Relaxed structures: CdZnO2

In CdZnO2, one Zn atom in 8 was replaced by Al, Fe or Cu. All runs used one cell of 32 atoms, in which the atoms and the lattice relaxed.

Al substituting for Zn in CdZnO2 (Pmn21), 1 in 8, relaxed in PBEsol:
32
Lattice="0 6.1055 -5.3214 0 -6.0931 -5.3073 -6.7068 -0.0062 5.3144" pbc="T T T"
Zn 0 2.585 -7.956
Cd -1.68 -0.607 -7.908
O 0 0.702 -7.464
Cd 0 -5.475 -5.256
Zn -1.663 -2.568 -5.293
Cd -3.362 0.623 -5.259
Cd 0 0.642 -5.281
Zn -1.688 3.543 -5.281
O -5.044 -0.678 -4.801
O -1.67 -0.681 -4.84
O -3.341 -3.379 -4.612
O 0 -3.392 -4.612
O -3.365 2.72 -4.619
O 0 2.72 -4.449
Zn -3.352 -3.54 -2.635
Cd -5.027 -0.613 -2.594
Cd -1.654 -0.616 -2.628
Zn -3.355 2.559 -2.642
Al 0 2.557 -2.648
O -3.375 -5.423 -2.151
O -3.332 0.676 -2.158
O 0 0.831 -2.209
O -5.185 -2.78 -2.012
O -1.522 3.32 -2.019
O -1.686 -2.696 -1.934
O -5.021 3.403 -1.941
Zn -5.043 -2.575 0.021
Zn -5.019 3.537 0.034
Cd -3.345 0.616 0.055
O -5.037 -0.687 0.474
O -1.662 -0.685 0.514
Cd -5.053 -0.622 2.686

Fe substituting for Zn in CdZnO2 (Pmn21), 1 in 8, spin-polarized, relaxed in PBEsol:
32
Lattice="0 6.0974 -5.3418 0 -6.0935 -5.3373 -6.7445 -0.002 5.3395" pbc="T T T"
Cd -1.704 -0.602 -7.968
Zn 0 2.572 -8
O 0 0.677 -7.53
Cd 0 -5.48 -5.259
Zn -1.684 -2.56 -5.299
Cd -3.375 0.619 -5.288
Cd 0 0.617 -5.337
Zn -1.707 3.534 -5.321
O -5.064 -0.683 -4.835
O -1.678 -0.671 -4.839
O -3.366 -3.38 -4.629
O 0 -3.385 -4.644
O -3.379 2.715 -4.632
O 0 2.711 -4.551
Zn -3.354 -3.542 -2.651
Zn -3.39 2.554 -2.653
Cd -5.04 -0.604 -2.628
Cd -1.675 -0.628 -2.631
Fe 0 2.577 -2.647
O -3.397 -5.422 -2.159
O -3.347 0.673 -2.161
O 0 0.768 -2.184
O -5.118 -2.741 -1.985
O -1.684 -2.712 -1.952
O -5.06 3.383 -1.954
O -1.627 3.354 -1.987
Zn -5.06 -2.562 0.04
Zn -5.037 3.533 0.018
Cd -3.37 0.617 0.051
O -5.066 -0.673 0.5
O -1.68 -0.685 0.504
Cd -5.07 -0.63 2.709

Cu substituting for Zn in CdZnO2 (Pmn21), 1 in 8, spin-polarized, relaxed in PBEsol:
32
Lattice="0 6.0577 -5.339 0 -5.9945 -5.2674 -6.8193 -0.0316 5.3032" pbc="T T T"
Cd -1.687 -0.602 -7.895
Zn 0 2.582 -7.94
O 0 0.693 -7.444
Zn -1.699 -2.524 -5.272
Cd -3.397 0.627 -5.264
Zn -1.705 3.516 -5.299
Cd 0 -5.397 -5.191
Cd 0 0.693 -5.22
O -5.104 -0.619 -4.8
O -1.683 -0.63 -4.819
O -3.404 -3.306 -4.605
O 0 -3.301 -4.584
O -3.415 2.72 -4.641
O 0 2.781 -4.594
Zn -3.456 2.531 -2.662
Zn -3.363 -3.495 -2.626
Cd -5.133 -0.634 -2.592
Cd -1.684 -0.568 -2.599
Cu 0 2.641 -2.551
O -3.431 0.645 -2.177
O -3.388 -5.381 -2.141
O 0 0.739 -2.128
O -5.073 -2.739 -1.964
O -1.747 3.287 -2
O -5.126 3.366 -1.984
O -1.693 -2.66 -1.948
Zn -5.12 -2.556 0.031
Cd -3.422 0.595 0.039
Zn -5.114 3.484 0.004
O -5.136 -0.661 0.484
O -1.716 -0.651 0.503
Cd -5.135 -0.6 2.704
